Relaxed structures: SnGeHf2O6

In a sheet of SnGeHf2O6, one Hf atom in 6 was replaced by Zr or Nb. All runs used one cell of 30 atoms, in which the atoms and the in-plane lattice relaxed.

A sheet of SnGeHf2O6, relaxed in PBEsol (VASP):
30
Lattice="-7.9975 -4.6174 0 7.9975 -4.6174 0 0 0 17.3624" pbc="T T F"
Sn -2.666 -4.617 6.516
Sn 2.666 -4.617 6.516
Sn 0 0 6.516
O 0.936 -7.613 7.597
O -1.73 -6.239 7.597
O 3.602 -6.239 7.597
O -4.538 -4.617 7.597
O 0.794 -4.617 7.597
O 6.125 -4.617 7.597
O -1.73 -2.996 7.597
O 3.602 -2.996 7.597
O 0.936 -1.621 7.597
Hf 0 -6.156 8.717
Hf -5.332 -3.078 8.717
Hf 0 -3.078 8.717
Hf 5.332 -3.078 8.717
Hf -2.666 -1.539 8.717
Hf 2.666 -1.539 8.717
O -0.875 -7.72 9.78
O -3.541 -6.132 9.78
O 1.791 -6.132 9.78
O -6.248 -4.617 9.78
O -0.916 -4.617 9.78
O 4.415 -4.617 9.78
O -3.541 -3.102 9.78
O 1.791 -3.102 9.78
O -0.875 -1.515 9.78
Ge -2.666 -4.617 10.732
Ge 2.666 -4.617 10.732
Ge 0 0 10.732

A sheet of SnGeHf2O6, relaxed in optB88-vdW (SIESTA):
30
Lattice="-8.1124 -4.6837 0 8.1124 -4.6837 0 0 0 17.3624" pbc="T T F"
Sn -2.704 -4.684 6.481
Sn 2.704 -4.684 6.481
Sn 0 0 6.481
O 0.963 -7.7 7.582
O -1.741 -6.351 7.582
O 3.667 -6.351 7.582
O -4.63 -4.684 7.582
O 0.778 -4.684 7.582
O 6.187 -4.684 7.582
O -1.741 -3.016 7.582
O 3.667 -3.016 7.582
O 0.963 -1.668 7.582
Hf 0 -6.245 8.718
Hf -5.408 -3.122 8.718
Hf 0 -3.122 8.718
Hf 5.408 -3.122 8.718
Hf -2.704 -1.561 8.718
Hf 2.704 -1.561 8.718
O -0.901 -7.808 9.793
O -3.605 -6.244 9.793
O 1.804 -6.244 9.793
O -6.311 -4.684 9.793
O -0.903 -4.684 9.793
O 4.505 -4.684 9.793
O -3.605 -3.124 9.793
O 1.804 -3.124 9.793
O -0.901 -1.56 9.793
Ge -2.704 -4.684 10.769
Ge 2.704 -4.684 10.769
Ge 0 0 10.769

Zr substituting for Hf in a sheet of SnGeHf2O6, 1 in 6, relaxed in r2SCAN (VASP):
30
Lattice="-8.0028 -4.6204 0 8.0028 -4.6204 0 0 0 17.3624" pbc="T T F"
Sn -2.662 -4.623 6.499
Sn 2.667 -4.614 6.499
Sn -0.005 -0.004 6.499
O 0.912 -7.626 7.594
O -1.742 -6.231 7.603
O 3.61 -6.218 7.594
O -4.523 -4.638 7.594
O 0.801 -4.621 7.597
O 6.146 -4.616 7.603
O -1.735 -3.004 7.597
O 3.6 -3.014 7.603
O 0.933 -1.616 7.597
Hf -0.007 -6.157 8.717
Zr -5.335 -3.08 8.724
Hf 0 -3.08 8.714
Hf 5.335 -3.08 8.723
Hf -2.661 -1.536 8.717
Hf 2.668 -1.548 8.717
O -0.871 -7.731 9.779
O -3.54 -6.129 9.779
O 1.784 -6.106 9.785
O -6.274 -4.643 9.785
O -0.93 -4.617 9.775
O 4.41 -4.621 9.779
O -3.512 -3.112 9.785
O 1.796 -3.118 9.775
O -0.866 -1.506 9.775
Ge -2.659 -4.623 10.744
Ge 2.666 -4.612 10.744
Ge -0.007 -0.006 10.744

Zr substituting for Hf in a sheet of SnGeHf2O6, 1 in 6, relaxed in PBEsol (VASP):
30
Lattice="-8.0114 -4.6254 0 8.0114 -4.6254 0 0 0 17.3624" pbc="T T F"
Sn -2.665 -4.627 6.517
Sn 2.669 -4.62 6.517
Sn -0.004 -0.004 6.517
O 0.922 -7.624 7.593
O -1.738 -6.248 7.6
O 3.619 -6.237 7.593
O -4.541 -4.64 7.593
O 0.791 -4.626 7.595
O 6.14 -4.622 7.6
O -1.731 -2.997 7.595
O 3.609 -3.007 7.6
O 0.94 -1.628 7.595
Hf -0.006 -6.165 8.716
Zr -5.341 -3.084 8.722
Hf 0 -3.084 8.713
Hf 5.341 -3.084 8.722
Hf -2.666 -1.538 8.716
Hf 2.671 -1.548 8.716
O -0.877 -7.73 9.78
O -3.549 -6.145 9.78
O 1.781 -6.126 9.785
O -6.268 -4.645 9.785
O -0.92 -4.622 9.776
O 4.426 -4.626 9.78
O -3.525 -3.105 9.785
O 1.793 -3.111 9.776
O -0.872 -1.517 9.776
Ge -2.662 -4.627 10.731
Ge 2.668 -4.618 10.731
Ge -0.006 -0.006 10.731

Zr substituting for Hf in a sheet of SnGeHf2O6, 1 in 6, relaxed in optB88-vdW (SIESTA):
30
Lattice="-8.1247 -4.6908 0 8.1247 -4.6908 0 0 0 17.3624" pbc="T T F"
Sn -2.705 -4.692 6.482
Sn 2.708 -4.687 6.482
Sn -0.003 -0.002 6.482
O 0.951 -7.707 7.579
O -1.75 -6.358 7.586
O 3.683 -6.351 7.579
O -4.634 -4.705 7.579
O 0.776 -4.692 7.58
O 6.201 -4.687 7.586
O -1.743 -3.017 7.58
O 3.673 -3.027 7.586
O 0.967 -1.673 7.58
Hf -0.006 -6.252 8.717
Hf 5.421 -6.251 8.717
Zr -5.416 -3.127 8.723
Hf 0 -3.127 8.712
Hf 5.416 -3.127 8.722
Hf 2.709 -1.57 8.717
O -0.903 -7.816 9.794
O -3.613 -6.255 9.794
O 1.794 -6.238 9.798
O -6.328 -4.709 9.798
O -0.907 -4.687 9.79
O 4.515 -4.692 9.794
O -3.591 -3.126 9.798
O 1.805 -3.133 9.79
O -0.897 -1.562 9.79
Ge -2.7 -4.691 10.768
Ge 2.705 -4.684 10.768
Ge -0.005 -0.007 10.768

Nb substituting for Hf in a sheet of SnGeHf2O6, 1 in 6, spin-polarized, relaxed in r2SCAN (VASP):
30
Lattice="-7.9497 -4.5898 0 7.9497 -4.5898 0 0 0 17.3624" pbc="T T F"
Sn -2.62 -4.592 6.483
Sn 2.638 -4.563 6.483
Sn -0.017 -0.024 6.483
O 0.948 -7.604 7.58
O -1.701 -6.198 7.592
O 3.541 -6.199 7.58
O -4.489 -4.556 7.58
O 0.81 -4.59 7.605
O 6.083 -4.608 7.592
O -1.73 -2.996 7.605
O 3.568 -2.964 7.592
O 0.92 -1.593 7.605
Hf -5.3 -6.078 8.723
Hf 0.037 -6.14 8.723
Nb -5.3 -3.06 8.712
Hf 0 -3.06 8.738
Hf 5.3 -3.06 8.697
Hf -2.686 -1.551 8.723
O -0.863 -7.69 9.778
O -3.508 -6.082 9.778
O 1.821 -6.093 9.793
O -6.234 -4.556 9.793
O -0.908 -4.607 9.787
O 4.371 -4.587 9.778
O -3.537 -3.121 9.793
O 1.794 -3.073 9.787
O -0.886 -1.5 9.787
Ge -2.639 -4.616 10.757
Ge 2.667 -4.567 10.757
Ge 7.921 -4.586 10.757

Nb substituting for Hf in a sheet of SnGeHf2O6, 1 in 6, spin-polarized, relaxed in PBEsol (VASP):
30
Lattice="-7.9521 -4.5912 0 7.9521 -4.5912 0 0 0 17.3624" pbc="T T F"
Sn -2.622 -4.596 6.498
Sn 2.641 -4.564 6.498
Sn -0.019 -0.022 6.498
O 0.964 -7.602 7.579
O -1.691 -6.212 7.587
O 3.537 -6.216 7.579
O 0.802 -4.592 7.603
O 6.068 -4.612 7.587
O -4.501 -4.547 7.579
O -1.727 -2.99 7.603
O 3.575 -2.949 7.587
O 0.925 -1.601 7.603
Hf -5.302 -6.074 8.72
Hf 0.041 -6.145 8.72
Nb -5.301 -3.061 8.716
Hf 0 -3.061 8.737
Hf 5.301 -3.061 8.696
Hf -2.692 -1.554 8.72
O -0.868 -7.684 9.78
O -3.514 -6.093 9.78
O 1.826 -6.11 9.793
O -0.894 -4.612 9.789
O 4.383 -4.588 9.78
O -6.224 -4.546 9.793
O -3.554 -3.118 9.793
O 1.79 -3.06 9.789
O -0.896 -1.511 9.789
Ge -2.636 -4.62 10.748
Ge 2.669 -4.564 10.748
Ge 7.92 -4.589 10.748

Nb substituting for Hf in a sheet of SnGeHf2O6, 1 in 6, spin-polarized, relaxed in optB88-vdW (SIESTA):
30
Lattice="-8.0697 -4.659 0 8.0697 -4.659 0 0 0 17.3624" pbc="T T F"
Sn -2.663 -4.664 6.463
Sn 2.68 -4.634 6.463
Sn -0.017 -0.021 6.463
O 0.99 -7.688 7.566
O -1.703 -6.328 7.572
O 3.607 -6.332 7.566
O 0.788 -4.66 7.59
O 6.131 -4.679 7.572
O -4.597 -4.617 7.566
O -1.739 -3.011 7.59
O 3.642 -2.97 7.572
O 0.952 -1.647 7.59
Hf -5.38 -6.166 8.72
Hf 0.04 -6.235 8.72
Nb -5.38 -3.106 8.716
Hf 0 -3.106 8.738
Hf 5.38 -3.106 8.693
Hf -2.729 -1.576 8.72
O -0.894 -7.776 9.791
O -3.579 -6.204 9.791
O 1.836 -6.226 9.806
O -0.88 -4.68 9.803
O 4.472 -4.656 9.791
O -6.286 -4.615 9.806
O -3.62 -3.136 9.806
O 1.803 -3.081 9.803
O -0.923 -1.557 9.803
Ge -2.677 -4.689 10.783
Ge 8.037 -4.655 10.783
Ge 2.71 -4.633 10.783
